Relaxed structures: Mg5Zn4

In Mg5Zn4, one Zn atom in 12 was replaced by Ga, Cd or In. All runs used one cell of 27 atoms, in which the atoms and the lattice relaxed.

Mg5Zn4 (I4/mmm), relaxed in PBEsol:
{"group": "I4/mmm", "cell": {"a": 8.727, "c": 4.219}, "sites": [["Mg", "2a", 0, 0, 0], ["Mg", "8h", 0.1721, 0.1721, 0.5], ["Zn", "8i", 0, 0.3469, 0]]}

Mg5Zn4 (I4/mmm), relaxed in r2SCAN+D3(BJ):
{"group": "I4/mmm", "cell": {"a": 8.667, "c": 4.177}, "sites": [["Mg", "2a", 0, 0, 0], ["Mg", "8h", 0.1722, 0.1722, 0.5], ["Zn", "8i", 0, 0.3464, 0]]}

Ga substituting for Zn in Mg5Zn4 (I4/mmm), 1 in 12, relaxed in r2SCAN:
{"group": "Imm2", "cell": {"a": 8.777, "b": 12.638, "c": 8.777}, "sites": [["Ga", "2a", 0, 0, 0.3463], ["Mg", "2a", 0, 0, 0.9968], ["Mg", "4c", 0.1712, 0.5, 0.8282], ["Mg", "4c", 0.1718, 0.5, 0.173], ["Mg", "4d", 0, 0.3335, 0.0009], ["Mg", "8e", 0.1723, 0.1672, 0.8273], ["Mg", "8e", 0.1727, 0.1664, 0.1712], ["Zn", "2a", 0, 0, 0.6551], ["Zn", "4c", 0.1535, 0.5, 0.5006], ["Zn", "4d", 0, 0.3325, 0.347], ["Zn", "4d", 0, 0.3336, 0.6535], ["Zn", "8e", 0.154, 0.1677, 0.5004]]}

Ga substituting for Zn in Mg5Zn4 (I4/mmm), 1 in 12, relaxed in PBEsol:
{"group": "Imm2", "cell": {"a": 8.755, "b": 12.642, "c": 8.755}, "sites": [["Ga", "2a", 0, 0, 0.6533], ["Mg", "2a", 0, 0, 0.0031], ["Mg", "4c", 0.1709, 0.5, 0.1719], ["Mg", "4c", 0.172, 0.5, 0.8275], ["Mg", "4d", 0, 0.3334, 0.9992], ["Mg", "8e", 0.1722, 0.1671, 0.1726], ["Mg", "8e", 0.1726, 0.1665, 0.8289], ["Zn", "2a", 0, 0, 0.3447], ["Zn", "4c", 0.1533, 0.5, 0.4995], ["Zn", "4d", 0, 0.3325, 0.6529], ["Zn", "4d", 0, 0.3334, 0.3466], ["Zn", "8e", 0.1539, 0.1678, 0.4994]]}

Ga substituting for Zn in Mg5Zn4 (I4/mmm), 1 in 12, relaxed in r2SCAN+D3(BJ):
{"group": "Imm2", "cell": {"a": 8.699, "b": 12.507, "c": 8.698}, "sites": [["Ga", "2a", 0, 0, 0.6538], ["Mg", "2a", 0, 0, 0.0026], ["Mg", "4c", 0.1711, 0.5, 0.1719], ["Mg", "4c", 0.1718, 0.5, 0.8274], ["Mg", "4d", 0, 0.3335, 0.9994], ["Mg", "8e", 0.1721, 0.167, 0.1725], ["Mg", "8e", 0.1726, 0.1666, 0.8288], ["Zn", "2a", 0, 0, 0.3446], ["Zn", "4c", 0.1538, 0.5, 0.4995], ["Zn", "4d", 0, 0.3327, 0.6534], ["Zn", "4d", 0, 0.3336, 0.3461], ["Zn", "8e", 0.1543, 0.1678, 0.4996]]}

Cd substituting for Zn in Mg5Zn4 (I4/mmm), 1 in 12, relaxed in r2SCAN:
{"group": "Imm2", "cell": {"a": 8.791, "b": 12.75, "c": 8.791}, "sites": [["Cd", "2a", 0, 0, 0.6512], ["Mg", "2a", 0, 0, 0.9995], ["Mg", "4c", 0.1674, 0.5, 0.1772], ["Mg", "4c", 0.1731, 0.5, 0.8312], ["Mg", "4d", 0, 0.3329, 0.002], ["Mg", "8e", 0.1725, 0.1652, 0.1713], ["Mg", "8e", 0.174, 0.1691, 0.8282], ["Zn", "2a", 0, 0, 0.3336], ["Zn", "4c", 0.1525, 0.5, 0.5026], ["Zn", "4d", 0, 0.3334, 0.3473], ["Zn", "4d", 0, 0.3352, 0.6544], ["Zn", "8e", 0.1556, 0.1717, 0.4971]]}

Cd substituting for Zn in Mg5Zn4 (I4/mmm), 1 in 12, relaxed in PBEsol:
{"group": "Imm2", "cell": {"a": 8.769, "b": 12.731, "c": 8.774}, "sites": [["Cd", "2a", 0, 0, 0.3488], ["Mg", "2a", 0, 0, 0.0007], ["Mg", "4c", 0.1674, 0.5, 0.8231], ["Mg", "4c", 0.1728, 0.5, 0.1687], ["Mg", "4d", 0, 0.333, 0.9981], ["Mg", "8e", 0.1724, 0.1653, 0.8289], ["Mg", "8e", 0.1736, 0.169, 0.1717], ["Zn", "2a", 0, 0, 0.6661], ["Zn", "4c", 0.1523, 0.5, 0.4974], ["Zn", "4d", 0, 0.3336, 0.6524], ["Zn", "4d", 0, 0.3353, 0.3457], ["Zn", "8e", 0.1551, 0.1716, 0.5028]]}

Cd substituting for Zn in Mg5Zn4 (I4/mmm), 1 in 12, relaxed in r2SCAN+D3(BJ):
{"group": "Imm2", "cell": {"a": 8.715, "b": 12.615, "c": 8.711}, "sites": [["Cd", "2a", 0, 0, 0.3476], ["Mg", "2a", 0, 0, 0.9997], ["Mg", "4c", 0.1674, 0.5, 0.8236], ["Mg", "4c", 0.1729, 0.5, 0.1693], ["Mg", "4d", 0, 0.333, 0.9984], ["Mg", "8e", 0.1724, 0.1655, 0.8286], ["Mg", "8e", 0.1739, 0.1689, 0.1714], ["Zn", "2a", 0, 0, 0.6656], ["Zn", "4c", 0.1529, 0.5, 0.4978], ["Zn", "4d", 0, 0.3334, 0.6532], ["Zn", "4d", 0, 0.335, 0.3456], ["Zn", "8e", 0.1559, 0.1713, 0.5028]]}

In substituting for Zn in Mg5Zn4 (I4/mmm), 1 in 12, relaxed in r2SCAN:
{"group": "Imm2", "cell": {"a": 8.829, "b": 12.721, "c": 8.836}, "sites": [["In", "2a", 0, 0, 0.6473], ["Mg", "2a", 0, 0, 0.0005], ["Mg", "4c", 0.1656, 0.5, 0.1781], ["Mg", "4c", 0.1728, 0.5, 0.8318], ["Mg", "4d", 0, 0.333, 0.0019], ["Mg", "8e", 0.1724, 0.1652, 0.1714], ["Mg", "8e", 0.1744, 0.1694, 0.8294], ["Zn", "2a", 0, 0, 0.3298], ["Zn", "4c", 0.1526, 0.5, 0.5025], ["Zn", "4d", 0, 0.3331, 0.3474], ["Zn", "4d", 0, 0.3345, 0.6545], ["Zn", "8e", 0.1565, 0.173, 0.4968]]}

In substituting for Zn in Mg5Zn4 (I4/mmm), 1 in 12, relaxed in PBEsol:
{"group": "Imm2", "cell": {"a": 8.807, "b": 12.719, "c": 8.815}, "sites": [["In", "2a", 0, 0, 0.6466], ["Mg", "2a", 0, 0, 0.9998], ["Mg", "4c", 0.1655, 0.5, 0.1784], ["Mg", "4c", 0.1729, 0.5, 0.8325], ["Mg", "4d", 0, 0.333, 0.0022], ["Mg", "8e", 0.1724, 0.165, 0.1711], ["Mg", "8e", 0.1742, 0.1695, 0.8292], ["Zn", "2a", 0, 0, 0.3292], ["Zn", "4c", 0.1524, 0.5, 0.5029], ["Zn", "4d", 0, 0.3331, 0.3476], ["Zn", "4d", 0, 0.3347, 0.6545], ["Zn", "8e", 0.1563, 0.1732, 0.4967]]}

In substituting for Zn in Mg5Zn4 (I4/mmm), 1 in 12, relaxed in r2SCAN+D3(BJ):
{"group": "Imm2", "cell": {"a": 8.753, "b": 12.591, "c": 8.757}, "sites": [["In", "2a", 0, 0, 0.6484], ["Mg", "2a", 0, 0, 0.001], ["Mg", "4c", 0.1656, 0.5, 0.1774], ["Mg", "4c", 0.1726, 0.5, 0.8314], ["Mg", "4d", 0, 0.3331, 0.0015], ["Mg", "8e", 0.1723, 0.1654, 0.1714], ["Mg", "8e", 0.1744, 0.1692, 0.8297], ["Zn", "2a", 0, 0, 0.3304], ["Zn", "4c", 0.153, 0.5, 0.5022], ["Zn", "4d", 0, 0.3331, 0.347], ["Zn", "4d", 0, 0.3345, 0.6546], ["Zn", "8e", 0.1567, 0.1726, 0.4969]]}
